Relaxed structures: TaPd7

In TaPd7, every Pd atom was replaced by Fe, Co or Ir. Each began in the structure of TaPd7, and the atoms and the lattice relaxed within its symmetry.

TaPd7 (Fm-3m), relaxed in OFR2 (VASP):
{"group": "Fm-3m", "cell": {"a": 7.798}, "sites": [["Pd", "4b", 0, 0, 0.5], ["Pd", "24d", 0, 0.25, 0.25], ["Ta", "4a", 0, 0, 0]]}

TaCo7 (Fm-3m), spin-polarized, relaxed in PBEsol (GPAW):
{"group": "Fm-3m", "cell": {"a": 7.109}, "sites": [["Co", "4b", 0, 0, 0.5], ["Co", "24d", 0, 0.25, 0.25], ["Ta", "4a", 0, 0, 0]]}

TaCo7 (Fm-3m), spin-polarized, relaxed in OFR2 (VASP):
{"group": "Fm-3m", "cell": {"a": 7.101}, "sites": [["Co", "4b", 0, 0, 0.5], ["Co", "24d", 0, 0.25, 0.25], ["Ta", "4a", 0, 0, 0]]}

TaIr7 (Fm-3m), relaxed in PBEsol (GPAW):
{"group": "Fm-3m", "cell": {"a": 7.715}, "sites": [["Ir", "4b", 0, 0, 0.5], ["Ir", "24d", 0, 0.25, 0.25], ["Ta", "4a", 0, 0, 0]]}

TaIr7 (Fm-3m), relaxed in OFR2 (VASP):
{"group": "Fm-3m", "cell": {"a": 7.732}, "sites": [["Ir", "4b", 0, 0, 0.5], ["Ir", "24d", 0, 0.25, 0.25], ["Ta", "4a", 0, 0, 0]]}

TaFe7 (Fm-3m), held on the lattice of TaPd7, spin-polarized, relaxed in r2SCAN (VASP):
{"group": "Fm-3m", "cell": {"a": 7.852}, "sites": [["Fe", "4b", 0, 0, 0.5], ["Fe", "24d", 0, 0.25, 0.25], ["Ta", "4a", 0, 0, 0]]}

TaFe7 (Fm-3m), held on the lattice of TaPd7, spin-polarized, relaxed in PBEsol (GPAW):
{"group": "Fm-3m", "cell": {"a": 7.794}, "sites": [["Fe", "4b", 0, 0, 0.5], ["Fe", "24d", 0, 0.25, 0.25], ["Ta", "4a", 0, 0, 0]]}

TaFe7 (Fm-3m), held on the lattice of TaPd7, spin-polarized, relaxed in OFR2 (VASP):
{"group": "Fm-3m", "cell": {"a": 7.797}, "sites": [["Fe", "4b", 0, 0, 0.5], ["Fe", "24d", 0, 0.25, 0.25], ["Ta", "4a", 0, 0, 0]]}
